Orthorhombic Cs2V2Bi2O7 from first principles

The starting structure is that of Cs2Al2As2O7 (Imm2), with Al replaced by V, and As replaced by Bi.

VASP relaxed the atoms and the lattice in PBE+U, with PBE PAW potentials (O, V_pv, Cs_sv, Bi), a 520 eV cutoff, Gaussian smearing of 0.05 eV, U = 3.25 eV on V d and 4×4×4 k-points along the computed cell's own vectors. r2SCAN was run once at that geometry, with no U, from the same starting spins. The spins are collinear and spin–orbit coupling is left out, so no moment has an orbital part. An atom's moment is the part within a sphere round it, so the atoms' moments needn't add up to the cell's. In a test, such moments on V to Ni lay typically 0.2 to 0.4 μB from measured ordered moments. In a test, a search of spin orders like the one below ended with antiparallel spins for three in four known antiferromagnets, and with parallel ones for seven in eight ferromagnets.

Computing times, on virtual CPUs of a shared Intel Xeon server
Method | k-points | Work | Runs | Total CPU time
PBE+U (VASP) | 4×4×4 | 1 cell of 13 atoms, relaxed | 7 | 5 h
r2SCAN (VASP) | 4×4×4 | 1 cell of 13 atoms, fixed geometry | 1 | 41 min
A total includes any relaxation, mostly from another method's geometry, and further runs for band edges, spin states, other properties or references, whose cells and meshes can differ.

The PBE+U formation energy is against the pure elements, each relaxed by the same method but with no U on V. It includes the fitted corrections of Wang et al. (2021) that the Materials Project uses: −0.687 eV for each O and −1.700 eV for each V. In a test on known compounds, such values lay typically 0.05 eV per atom from measured enthalpies, and over 0.18 in one case of ten. It doesn't show whether the crystal is stable against other compounds.

The crystal is orthorhombic, Imm2 (No. 44), with a = 6.125 Å, b = 10.029 Å, c = 10.225 Å. These and the sites are of the conventional cell, and the computed one has 13 atoms.

Element | Site | Position | Spin moment in PBE+U (μB) | Spin moment in r2SCAN (μB)
O | 8e | 0.2477, 0.2789, 0.0033 | −0.01 | 0.00
O | 2a | 0, 0, 0.9794 | −0.01 | 0.00
O | 4d | 0, 0.1585, 0.2478 | −0.01 | −0.01
V | 4d | 0, 0.1734, 0.0612 | 1.86 | 1.79
Cs | 2a | 0, 0, 0.6485 | 0.00 | 0.00
Cs | 2b | 1/2, 0, 0.3273 | 0.00 | 0.00
Bi | 4d | 0, 0.3061, 0.3915 | 0.04 | 0.06

Property | Method and value
Net spin moment of the 13-atom cell | PBE+U gives 4.00 μB, r2SCAN gives 4.00 μB
Formation energy | PBE+U gives −1.938 eV/atom
Volume | PBE+U gives 24.16 Å³ per atom

In PBE+U the state given has parallel spins, and a gap at the computed k-points. Its spins started with sizes of 3 μB on V. The crystal was first relaxed from a start with parallel spins, and two other patterns of signs were then tried at that geometry. The first state is the one given. The nearest other had antiparallel spins that cancel, and lay within 1 meV per atom of V of it, above or below. So small a difference leaves the true order open. The relaxation kept the symmetry of the atoms and their starting spins. Any distortions of under 0.02 Å were then averaged out.